LiInTe2 (P-3m1)

This crystal was modelled from LiScTe2 (P-3m1; itself a constructed crystal) by replacing Sc by In.

Our DFT code relaxed the cell in r2SCAN, with our DFT code's soft PAW datasets, plane waves to 500 eV, Gaussian smearing of 0.1 eV. That geometry also served for r2SCAN+SOC (VASP). A copy was also relaxed with the hybrid HSE06 (our DFT code) and PBEsol (our DFT code).

Computing times, on virtual CPUs of a shared AMD EPYC server
Method | k-points | One run
r2SCAN (our DFT code) | 10×10×5 | 38 s on 1 CPU
r2SCAN (GPAW) | 10×10×5 | not given
PBEsol (our DFT code) | 10×10×5 | 21 s on 1 CPU
r2SCAN (our DFT code, second run) | 10×10×5 | 23 s on 1 CPU
r2SCAN+SOC (VASP) | 10×10×5 | not given
DSH (VASP) | 6×6×3 | not given
HSE06 (our DFT code) | 10×10×5 | 27 s on 6 CPUs
RPA@r2SCAN (VASP) | n/a | not given
One run is the wall time to compute the 4-atom cell from scratch, at fixed geometry with those k-points, plus any analysis of its bands, orbitals and charges, which differs between methods. One run of DSH (VASP) leaves out the run for its permittivity. The RPA's time for a cell covers about twenty starts of its program, on the primitive cell and several k-meshes, which count as one run.

Band gap (eV): r2SCAN gives 0.52, HSE06 gives 0.77, PBEsol gives 0.12, r2SCAN+SOC gives 0.38
Formation energy (eV/atom): r2SCAN gives −0.671, HSE06 gives −0.642, PBEsol gives −0.525
Volume per atom (Å³): r2SCAN gives 27.37, HSE06 gives 26.91, PBEsol gives 26.18
Bulk modulus (GPa): HSE06 gives 35, PBEsol gives 36
Harmonic-mean electron mass (m_e): r2SCAN gives 0.248, HSE06 gives 0.236
Harmonic-mean hole mass (m_e): r2SCAN gives 0.37, HSE06 gives 0.34

In r2SCAN the gap is indirect; the valence edge is mainly Te p; the conduction edge is mainly In s and Te p. GAM in the program VASP disagrees on the volume per atom, giving 30.22 Å³.

A sample of this composition has been made, with a cell that fits I-42d (quoted by Reshak et al., 2016).

At 0 K, r2SCAN finds no imaginary vibration at the zone centre. The RPA's numerical error is about 5 meV per atom in a crystal with a clear gap and 15 in one without, or at times three times that, so it doesn't resolve smaller differences. In RPA@r2SCAN (VASP), at the r2SCAN geometry, this crystal's formation energy from the elements is −0.655 eV/atom.

data_LiInTe2
_symmetry_space_group_name_H-M 'P-3m1'
_symmetry_Int_Tables_number 164
_cell_length_a 4.249
_cell_length_b 4.249
_cell_length_c 7.003
_cell_angle_alpha 90
_cell_angle_beta 90
_cell_angle_gamma 120
loop_
_atom_site_label
_atom_site_fract_x
_atom_site_fract_y
_atom_site_fract_z
Li1 0 0 0
In1 0 0 0.5
Te1 0.3333 0.6667 0.2548